Computed properties of HfNiSi3 (P2/m)

The starting structure is a calculated one from the Alexandria database (agm002186823).

How was it computed?
We optimised the atoms and lattice with plane-wave r2SCAN in our DFT code, keeping the symmetry. For comparison we relaxed it with PBEsol (our DFT code) and the machine-learned potential SevenNet-l3i5.

Computing times, on virtual CPUs of a shared AMD EPYC server
Method | k-points | One run
r2SCAN (our DFT code) | 9×9×4 | 2.1 min on 1 CPU
r2SCAN (VASP) | 9×9×4 | not given
PBEsol (our DFT code) | 9×9×4 | 58 s on 1 CPU
r2SCAN (our DFT code, second run) | 9×9×4 | 83 s on 1 CPU
HLE17 (VASP) | 9×9×4 | not given
HSE06 (our DFT code) | 9×9×4 | 66 s on 8 CPUs
SevenNet-l3i5 | n/a | under 1 s on 1 CPU
PBEsol+DMFT (w2dynamics) | 10×10×4 | not given
One run is the wall time to compute the 10-atom cell from scratch, at fixed geometry with those k-points, plus any analysis of its bands, orbitals and charges, which differs between methods. DMFT's k-points and times are for primitive cells, which can have fewer atoms, and one run covers its bands and all the iterations of its loop.

The relaxed crystal lies within 0.1 Å of the higher symmetry Cmmm. In a test of crystals so near a higher symmetry, about one in twenty had stopped over 1 meV per atom short of its minimum. The properties listed below are for a state with no moment on Ni. The density of states is a broadened average over interpolated bands, and can be 20% or more from the value at the Fermi level itself.

Where are the atoms?
data_HfNiSi3
_symmetry_space_group_name_H-M 'P2/m'
_symmetry_Int_Tables_number 10
_cell_length_a 3.876
_cell_length_b 3.767
_cell_length_c 10.248
_cell_angle_alpha 90
_cell_angle_beta 100.9
_cell_angle_gamma 90
loop_
_atom_site_label
_atom_site_fract_x
_atom_site_fract_y
_atom_site_fract_z
Si1 0.5615 0 0.1156
Si2 0.0576 0.5 0.1166
Si3 0.2797 0.5 0.5596
Ni1 0.6122 0.5 0.2272
Hf1 0.1733 0 0.3464

What does the calculation predict?
Property | r2SCAN | PBEsol | SevenNet-l3i5
Formation energy (eV/atom) | −0.538 | −0.620 | −0.572
Volume per atom (Å³) | 14.69 | 14.56 | 14.77
Bulk modulus (GPa) | n/a | 162 | n/a
Density of states at E_F (states/eV per atom) | 0.17 | 0.19 | n/a
Shear modulus (GPa) | n/a | 93 | n/a
Debye temperature from elasticity (K) | n/a | 484 | n/a
Highest phonon at Γ (cm⁻¹) | n/a | 526 | 489

It has no band gap in r2SCAN, and the states at the Fermi level are mainly Hf d and Si p. It has none in HSE06 either. Dynamical mean-field theory (PBEsol+DMFT in w2dynamics; U = 8.5 eV and J = 0.93 eV on Ni d) describes the paramagnet at 600 K. Such results depend on U and J. The paramagnet is a Fermi liquid. It has a mass enhancement of 1.0 and no large unscreened d moment.

What is known of its stability?
At 0 K, PBEsol finds no imaginary vibration at the zone centre, though SevenNet-l3i5 finds it unstable, with imaginary vibration at the zone centre (down to 32i cm⁻¹).